Crystal record: K6Hg3O (C2/m)

The starting structure is a calculated one from the Alexandria database (agm005992524).

How was it computed?
Structure relaxed by r2SCAN in our DFT code. Relaxed separately: the hybrid HSE06 (our DFT code), PBEsol (our DFT code) and the machine-learned potential SevenNet-l3i5.

Computing times, on virtual CPUs of a shared AMD EPYC server
Method | k-points | One run
r2SCAN (our DFT code) | 5×5×5 | 1.8 min on 1 CPU
PBEsol (our DFT code) | 5×5×5 | 62 s on 1 CPU
r2SCAN (our DFT code, second run) | 5×5×5 | 97 s on 1 CPU
HSE06 (our DFT code) | 5×5×5 | 71 s on 8 CPUs
SevenNet-l3i5 | n/a | under 1 s on 1 CPU
One run is the wall time to compute the 10-atom cell from scratch, at fixed geometry with those k-points, plus any analysis of its bands, orbitals and charges, which differs between methods.

HSE06 tends to make a metal's bands too wide and its moments too large, so a GGA is often nearer to measurement. The density of states is a broadened average over interpolated bands, and can be 20% or more from the value at the Fermi level itself.

Where are the atoms?
The crystal is monoclinic (C2/m). Its primitive cell in fractional coordinates:
a, b, c = 7.673, 7.673, 7.235 Å; α, β, γ = 95.59°, 95.59°, 61.3°
O 0.5 0.5 0.5
K 0.367 0.367 0.1926
K 0.633 0.633 0.8074
K 0.8371 0.3701 0.3564
K 0.1629 0.6299 0.6436
K 0.6299 0.1629 0.6436
K 0.3701 0.8371 0.3564
Hg 0 0 0
Hg 0.1664 0.1664 0.7807
Hg 0.8336 0.8336 0.2193

What does the calculation predict?
Property | r2SCAN | HSE06 | PBEsol | SevenNet-l3i5
Formation energy (eV/atom) | −0.472 | −0.408 | −0.427 | −0.488
Volume per atom (Å³) | 37.12 | 39.48 | 36.31 | 39.81
Bulk modulus (GPa) | n/a | n/a | n/a | 11
Density of states at E_F (states/eV per atom) | 0.54 | 0.43 | 0.53 | n/a
Highest phonon at Γ (cm⁻¹) | 285 | n/a | 276 | 261

It has no band gap in r2SCAN. It has none in HSE06 either. Local-orbital LDA in the program CP2K disagrees on the volume per atom, giving 33.20 Å³. Local-orbital WC in the program SIESTA has no result, as it relaxes the crystal to another structure.

What is known of its stability?
At 0 K, r2SCAN finds no imaginary vibration at the zone centre, though PBEsol finds almost no stiffness against one strain.